Computed properties of TaNbMo2Pt8 (P3m1)

TaNbMo2Pt8 was derived from TaNbMo2Co8 (P3m1; itself made from TaMoCo4 by substitution) by replacing Co by Pt.

Method
PBEsol: plane-wave DFT, gave the structure
PET-OMat-S: machine-learned potential, relaxed for itself
r2SCAN: meta-GGA DFT, relaxed for itself

Computing times, on virtual CPUs of a shared Intel Xeon (Granite Rapids) server
Method | k-points | One run
PBEsol | 8×8×4 | 1.7 min on 2 CPUs
r2SCAN | 8×8×4 | 2.5 min on 1 CPU
PET-OMat-S | n/a | under 1 s on 1 CPU
One run is the wall time to compute the 12-atom cell from scratch, at fixed geometry with those k-points, plus any analysis of its bands, orbitals and charges, which differs between methods.

A machine-learned potential finds that this structure, once disturbed, distorts and gains at least 240 meV per atom. The density of states is a broadened average over interpolated bands, and can be 20% or more from the value at the Fermi level itself.

Properties
Property | Method and value
Formation energy (eV/atom) | PBEsol gives −0.049, PET-OMat-S gives −0.080, r2SCAN gives −0.058
Volume per atom (Å³) | PBEsol gives 16.16, PET-OMat-S gives 16.58, r2SCAN gives 16.55
Density of states within 0.4 eV of E_F (states/eV per atom) | PBEsol gives 0.97, r2SCAN gives 0.86

It has no band gap in PBEsol, and the states at the Fermi level are mainly Pt d and Mo d.

Stability
At 0 K, PET-OMat-S finds it unstable, with imaginary vibration at the zone centre (down to 85i cm⁻¹).

Structure
{"space_group": "P3m1 (No. 156)", "abc_angstrom": [5.153, 5.153, 8.434], "angles": [90, 90, 120], "sites": [["Pt", "1c", 0.6667, 0.3333, 0.4997], ["Pt", "1c", 0.6667, 0.3333, 0.9993], ["Pt", "3d", 0.3271, 0.1635, 0.7487], ["Pt", "3d", 0.006, 0.503, 0.2503], ["Nb", "1b", 0.3333, 0.6667, 0.8989], ["Mo", "1b", 0.3333, 0.6667, 0.5352], ["Mo", "1a", 0, 0, 0.4658], ["Ta", "1a", 0, 0, 0.1043]]}